Relaxed structures: TaCo2

In TaCo2, every Ta atom was replaced by Ti or Nb. Each began in the structure of TaCo2, and the atoms and the lattice relaxed within its symmetry.

NbCo2 (Fd-3m), spin-polarized, relaxed in PBE (VASP):
{"group": "Fd-3m", "origin": 2, "cell": {"a": 6.718}, "sites": [["Co", "16c", 0, 0, 0], ["Nb", "8b", 0.125, 0.125, 0.625]]}
